Relaxed structures from a DFT study of C on Al's site in Y3Al5O12 (Ia-3d)

They can include metastable forms and reference structures, such as a clean host or a free molecule. Learned potentials proposed many of the starting structures, and made any amorphous part.

A periodic cell (Al19CO48Y12, charge -1), relaxed in DD-RSH-CAM:
80
Lattice="6.0052 6.0052 -6.0052 6.0052 6.0052 6.0052 6.0052 -6.0052 -6.0052" pbc="T T T"
O 11.675 0.645 -10.201
Al 9.023 -2.958 -8.981
Al 10.511 0.044 -9.006
Al 8.978 3.022 -8.979
O 13.173 2.54 -8.578
O 9.349 1.23 -8.387
Al 11.955 3.082 -7.476
O 8.419 3.407 -7.213
O 7.814 -0.348 -6.568
O 6.525 -4.094 -6.401
O 11.451 1.811 -6.372
O 12.502 4.28 -6.281
Al 9.029 -1.452 -6.001
Al 12.016 0.013 -6.035
Y 8.986 1.531 -6.025
Al 9.016 4.534 -5.993
Y 15.018 4.534 -5.959
Al 6.015 0.091 -5.949
O 6.675 1.869 -5.503
O 7.783 5.666 -5.46
O 10.239 -0.313 -5.418
O 13.71 6.392 -5.401
O 8.351 -2.48 -4.791
O 14.416 2.65 -4.817
O 9.571 3.335 -4.817
Y 6.029 -2.976 -4.502
Y 12.086 2.887 -4.484
Al 6.041 3.104 -4.465
O 6.344 -0.537 -4.186
O 12.406 0.597 -4.24
O 11.344 5.256 -3.912
O 9.114 7.407 -3.748
O 8.638 1.195 -3.59
O 15.373 4.84 -3.585
O 13.204 8.462 -3.357
O 4.815 2.507 -3.344
O 7.275 3.659 -3.316
Y 7.63 6.099 -3.054
Al 8.957 -2.959 -3.016
Al 7.503 0.009 -3.012
Y 10.509 -0.012 -3.002
Y 4.486 0.059 -3.011
Al 9.002 2.909 -3.04
Y 13.389 6.037 -2.873
C 10.889 4.79 -2.813
O 10.788 2.302 -2.667
O 4.754 -2.355 -2.624
O 13.282 3.584 -2.644
O 9.599 4.797 -2.608
O 8.629 -1.165 -2.366
O 2.66 1.244 -2.436
O 6.374 0.649 -1.825
O 5.647 5.445 -1.793
Al 11.895 3.236 -1.564
O 11.84 6.8 -1.6
Y 5.997 3.095 -1.485
Y 11.962 8.956 -1.473
O 8.456 2.703 -1.198
O 3.63 3.398 -1.172
O 9.581 8.704 -1.203
O 4.221 -0.318 -0.573
O 7.853 6.346 -0.635
O 10.171 0.39 -0.532
O 11.333 4.277 -0.221
Al 6 0.084 -0.138
Al 11.998 0.083 -0.016
Al 8.958 1.526 0.032
Al 9.023 7.532 -0.034
Y 2.978 1.557 0.096
Y 9.023 4.534 0.125
O 5.437 1.801 0.369
O 6.579 4.23 0.385
O 11.414 10.266 0.378
O 10.206 6.441 0.656
O 9.543 2.639 1.256
Al 5.979 3.015 1.529
O 8.632 4.834 2.416
O 4.772 3.64 2.638
Al 7.505 6.052 3.024
O 6.346 5.498 4.212

A periodic cell (Al19CO48Y12, net moment 1 μB), relaxed in HSE06:
80
Lattice="6.0052 6.0052 -6.0052 6.0052 6.0052 6.0052 6.0052 -6.0052 -6.0052" pbc="T T T"
O 11.698 0.625 -10.197
Al 10.555 -0.001 -9.003
Al 9.001 2.987 -8.979
O 13.207 2.479 -8.566
O 9.387 1.195 -8.388
Al 11.981 3.048 -7.465
O 8.411 3.382 -7.207
O 7.755 -0.346 -6.651
O 6.608 -4.208 -6.375
O 11.426 1.788 -6.366
O 12.554 4.259 -6.286
Al 6.021 -5.979 -5.987
Al 8.991 -1.475 -6.048
Al 5.97 -0.062 -5.971
Y 9.011 1.505 -6.036
Al 9.041 4.511 -5.989
Y 15.018 4.498 -5.993
O 6.539 1.774 -5.735
O 10.216 -0.35 -5.443
O 7.805 5.623 -5.43
O 13.745 6.368 -5.38
O 8.33 -2.508 -4.811
O 14.427 2.628 -4.815
O 9.634 3.332 -4.808
Y 6.029 -3.038 -4.466
Y 12.037 2.942 -4.473
Al 6.048 3.001 -4.521
O 6.359 -0.581 -4.203
O 12.385 0.585 -4.229
O 11.483 5.268 -3.917
O 9.176 7.369 -3.755
O 8.643 1.195 -3.638
O 15.386 4.81 -3.607
O 4.833 2.421 -3.376
O 7.296 3.6 -3.385
O 13.177 8.354 -3.303
Al 8.982 -2.989 -3.032
Y 4.497 0.006 -2.995
Al 7.517 -0.011 -3.02
Y 10.507 -0.015 -3.027
Al 3.027 2.99 -2.999
Al 9.052 2.95 -3.035
Y 13.512 5.984 -2.989
Y 7.672 6.071 -3.033
C 10.949 5.245 -2.656
O 4.774 -2.381 -2.618
O 10.811 2.339 -2.63
O 13.268 3.564 -2.624
O 9.644 4.846 -2.472
O 8.646 -1.196 -2.367
O 2.657 1.202 -2.433
O 11.442 6.259 -1.864
O 6.395 0.624 -1.817
O 5.682 5.387 -1.796
Al 11.998 3.037 -1.494
Y 6.02 3.054 -1.511
Y 11.983 9.11 -1.508
O 8.454 2.675 -1.221
O 3.632 3.374 -1.211
O 9.656 8.656 -1.215
O 4.245 -0.354 -0.588
O 10.203 0.362 -0.566
O 7.838 6.336 -0.622
O 11.375 4.156 -0.26
Al 6.008 0.054 -0.098
Al 8.984 1.497 0.009
Al 6.02 5.995 -0.025
Al 9.038 7.499 -0.03
Y 3.011 1.525 0.086
Y 9.008 4.492 0.089
O 5.435 1.778 0.352
O 6.617 4.194 0.391
O 11.426 10.243 0.388
O 10.213 6.357 0.634
O 9.555 2.6 1.256
Al 5.995 2.97 1.518
O 8.625 4.772 2.411
O 4.787 3.639 2.618
Al 7.507 6.008 3.006
O 6.355 5.407 4.211

A periodic cell (Al19CO48Y12, net moment 1 μB), relaxed in DD-RSH-CAM:
80
Lattice="6.0052 6.0052 -6.0052 6.0052 6.0052 6.0052 6.0052 -6.0052 -6.0052" pbc="T T T"
O 11.702 0.612 -10.192
Al 10.553 0.001 -9.003
Al 9.003 2.989 -8.98
O 13.203 2.509 -8.566
O 9.386 1.197 -8.4
Al 11.978 3.052 -7.465
O 8.431 3.384 -7.207
O 7.761 -0.34 -6.644
O 6.594 -4.213 -6.37
O 11.439 1.796 -6.363
O 12.539 4.262 -6.289
Al 8.991 -1.471 -6.051
Al 6.024 -5.979 -5.983
Al 5.97 -0.068 -5.969
Y 9.014 1.508 -6.04
Al 9.046 4.513 -5.989
Y 15.018 4.499 -5.992
O 6.525 1.78 -5.737
O 10.215 -0.345 -5.461
O 7.812 5.625 -5.443
O 13.745 6.365 -5.401
O 8.34 -2.5 -4.819
O 14.439 2.632 -4.819
O 9.615 3.329 -4.808
Y 6.038 -3.043 -4.466
Y 12.037 2.945 -4.472
Al 6.045 3.001 -4.521
O 6.358 -0.564 -4.206
O 12.384 0.573 -4.228
O 11.488 5.231 -3.874
O 9.145 7.392 -3.754
O 8.648 1.192 -3.628
O 15.381 4.815 -3.591
O 4.831 2.438 -3.375
O 7.291 3.582 -3.38
O 13.173 8.366 -3.302
Al 8.975 -2.977 -3.033
Y 4.496 0.006 -3.006
Al 7.52 -0.01 -3.029
Y 10.509 -0.013 -3.033
Al 9.05 2.941 -3.035
Al 3.022 2.989 -2.996
Y 13.508 5.985 -2.986
Y 7.675 6.074 -3.032
O 4.775 -2.391 -2.624
O 10.812 2.346 -2.634
O 13.266 3.543 -2.619
C 10.95 5.212 -2.631
O 2.661 1.197 -2.452
O 9.645 4.843 -2.466
O 8.651 -1.187 -2.384
O 11.449 6.213 -1.851
O 6.392 0.612 -1.834
O 5.682 5.402 -1.796
Al 11.996 3.029 -1.49
Y 6.014 3.06 -1.514
Y 11.988 9.125 -1.508
O 8.465 2.672 -1.217
O 3.62 3.371 -1.207
O 9.646 8.663 -1.209
O 4.247 -0.349 -0.575
O 7.841 6.338 -0.61
O 10.201 0.359 -0.546
O 11.392 4.147 -0.25
Al 6.018 0.059 -0.131
Al 8.985 1.497 0.01
Al 6.019 6 -0.027
Al 9.04 7.5 -0.031
Y 3.011 1.525 0.094
Y 9.005 4.49 0.093
O 5.453 1.776 0.347
O 6.603 4.192 0.387
O 11.443 10.244 0.387
O 10.21 6.353 0.621
O 9.535 2.603 1.254
Al 5.995 2.969 1.516
O 8.625 4.776 2.42
O 4.791 3.63 2.618
Al 7.508 6.009 3.003
O 6.353 5.42 4.206
